Relaxed structures: ZrCr3Al2C2

In ZrCr3Al2C2, one Cr atom in 12 (site 1 of 3) was replaced by V, Mn or Mo. All runs used one cell of 32 atoms, in which the atoms and the lattice relaxed.

ZrCr3Al2C2 (P3m1), relaxed in PBEsol:
{"group": "P3m1", "cell": {"a": 2.932, "c": 13.09}, "sites": [["Al", "1a", 0, 0, 0.758], ["Al", "1b", "1/3", "2/3", 0.2253], ["C", "1c", "2/3", "1/3", 0.5269], ["C", "1c", "2/3", "1/3", 0.9919], ["Cr", "1a", 0, 0, 0.0688], ["Cr", "1b", "1/3", "2/3", 0.5998], ["Cr", "1b", "1/3", "2/3", 0.9144], ["Zr", "1a", 0, 0, 0.4149]]}

V substituting for Cr (site 1 of 3) in ZrCr3Al2C2 (P3m1), 1 in 12, spin-polarized, relaxed in PBEsol:
{"group": "P3m1", "cell": {"a": 5.872, "c": 13.148}, "sites": [["Al", "1a", 0, 0, 0.7753], ["Al", "1c", "2/3", "1/3", 0.241], ["Al", "3d", 0.1705, 0.3409, 0.2397], ["Al", "3d", 0.5001, 0.0002, 0.7754], ["C", "1b", "1/3", "2/3", 0.0069], ["C", "1b", "1/3", "2/3", 0.4744], ["C", "3d", 0.333, 0.1665, 0.0077], ["C", "3d", 0.3342, 0.1671, 0.4746], ["Cr", "1a", 0, 0, 0.0866], ["Cr", "1c", "2/3", "1/3", 0.931], ["Cr", "3d", 0.0008, 0.5004, 0.0839], ["Cr", "3d", 0.0016, 0.5008, 0.4014], ["Cr", "3d", 0.1661, 0.3322, 0.9311], ["V", "1a", 0, 0, 0.397], ["Zr", "1c", "2/3", "1/3", 0.5864], ["Zr", "3d", 0.1665, 0.333, 0.5868]]}

Mn substituting for Cr (site 1 of 3) in ZrCr3Al2C2 (P3m1), 1 in 12, spin-polarized, relaxed in PBEsol:
{"group": "P3m1", "cell": {"a": 5.874, "c": 13.112}, "sites": [["Al", "1a", 0, 0, 0.7751], ["Al", "1c", "2/3", "1/3", 0.2411], ["Al", "3d", 0.0002, 0.5001, 0.7752], ["Al", "3d", 0.1659, 0.3318, 0.2414], ["C", "1b", "1/3", "2/3", 0.0079], ["C", "1b", "1/3", "2/3", 0.4723], ["C", "3d", 0.3328, 0.1664, 0.4722], ["C", "3d", 0.3332, 0.1666, 0.0077], ["Cr", "1a", 0, 0, 0.0851], ["Cr", "1c", "2/3", "1/3", 0.9308], ["Cr", "3d", 0.1667, 0.3335, 0.9311], ["Cr", "3d", 0.5003, 0.0005, 0.0848], ["Cr", "3d", 0.5017, 0.0034, 0.4013], ["Mn", "1a", 0, 0, 0.4018], ["Zr", "1c", "2/3", "1/3", 0.5867], ["Zr", "3d", 0.1668, 0.3336, 0.5861]]}
